Computed properties of Cd2Sn2BiAs3 (C2)

Cd2Sn2BiAs3 was derived from Cd2Sn2PAs3 (C2) by replacing P by Bi.

Method
Our DFT code relaxed the cell in PBEsol, with our DFT code's soft PAW datasets, plane waves to 420 eV, Gaussian smearing of 0.02 eV. A copy was also relaxed with the machine-learned potential PET-OMat-S+D3(BJ) and r2SCAN (our DFT code).

Computing times, on virtual CPUs of a shared AMD EPYC server
Method | k-points | One run
PBEsol (our DFT code) | 5×5×5 | 96 s on 1 CPU
r2SCAN (our DFT code) | 5×5×5 | 94 s on 1 CPU
r2SCANh (our DFT code) | 3×3×3 | 3.2 min on 2 CPUs
HSE06 (VASP) | 3×3×3 | not given
PET-OMat-S+D3(BJ) | n/a | under 1 s on 1 CPU
One run is the wall time to compute the 8-atom cell from scratch, at fixed geometry with those k-points, plus any analysis of its bands, orbitals and charges, which differs between methods. Semilocal runs correct the energies, forces and stresses of r2SCANh (our DFT code) and HSE06 (VASP) for a coarse k-mesh, and a single run's time leaves them out.

Structure
The crystal is monoclinic (C2). Its primitive cell in POSCAR format:
Cd2Sn2BiAs3
1.0
6.9368 -3.0948 -0.0443
6.9368 3.0948 -0.0443
-2.8838 0 5.6073
Bi As Cd Sn
1 3 2 2
Direct
0.7811 0.2189 0.5
0.2541 0.7459 0
0.4917 0.0029 0.7391
0.9971 0.5083 0.2609
0.1603 0.1164 0.9207
0.8836 0.8397 0.0793
0.6208 0.6318 0.3699
0.3682 0.3792 0.6301

Stability
At 0 K, PBEsol finds no imaginary vibration at the zone centre.

Properties
Formation energy (eV/atom): PBEsol gives −0.023, PET-OMat-S+D3(BJ) gives 0.012, r2SCAN gives −0.123
Volume per atom (Å³): PBEsol gives 30.00, PET-OMat-S+D3(BJ) gives 30.47, r2SCAN gives 30.53
Bulk modulus (GPa): PBEsol gives 47, PET-OMat-S+D3(BJ) gives 41, r2SCAN gives 48
Shear modulus (GPa): PBEsol gives 20, PET-OMat-S+D3(BJ) gives 18, r2SCAN gives 22
Debye temperature from elasticity (K): PBEsol gives 191, PET-OMat-S+D3(BJ) gives 181, r2SCAN gives 201

It has no band gap in PBEsol.